Relaxed structures: AgBiSe2

The amount of Sb in AgBiSe2 was varied, by putting it in place of one Se atom in cells of 28, 16 and 8 atoms. In each cell the atoms and the lattice relaxed.

Sb substituting for Se in AgBiSe2 (R-3m), 7.14% Sb, relaxed in PBEsol (VASP):
{"group": "R3", "cell": {"a": 10.97, "c": 19.268}, "sites": [["Ag", "3a", 0, 0, 0.9293], ["Ag", "9b", 0.0495, 0.2466, 0.5929], ["Ag", "9b", 0.143, 0.7141, 0.9286], ["Bi", "3a", 0, 0, 0.4311], ["Bi", "9b", 0.0487, 0.238, 0.0956], ["Bi", "9b", 0.145, 0.7146, 0.4278], ["Sb", "3a", 0, 0, 0.6607], ["Se", "3a", 0, 0, 0.1855], ["Se", "9b", 0.0464, 0.233, 0.3413], ["Se", "9b", 0.0482, 0.2379, 0.8529], ["Se", "9b", 0.1407, 0.7121, 0.672], ["Se", "9b", 0.145, 0.7223, 0.1866]]}

Sb substituting for Se in AgBiSe2 (R-3m), 12.5% Sb, relaxed in PBEsol (VASP):
{"group": "R3m", "cell": {"a": 8.294, "c": 19.417}, "sites": [["Ag", "3a", 0, 0, 0.5017], ["Ag", "9b", 0.0145, 0.5073, 0.4984], ["Bi", "3a", 0, 0, 0.0015], ["Bi", "9b", 0.0072, 0.5036, 0.9997], ["Sb", "3a", 0, 0, 0.2322], ["Se", "3a", 0, 0, 0.7604], ["Se", "9b", 0.0028, 0.5014, 0.2464], ["Se", "9b", 0.1671, 0.3343, 0.0903]]}

Sb substituting for Se in AgBiSe2 (R-3m), 25% Sb, relaxed in PBEsol (VASP):
8
Lattice="-2.0421 3.537 0 2.0421 3.537 0 0 2.358 -13.5405" pbc="T T T"
Bi 0 2.358 -13.42
Se 0 4.716 -11.534
Ag 0 7.074 -10.176
Se 0 2.358 -8.581
Bi 0 4.716 -6.831
Se 0 7.074 -5.027
Ag 0 2.358 -3.481
Sb 0 4.716 -1.882
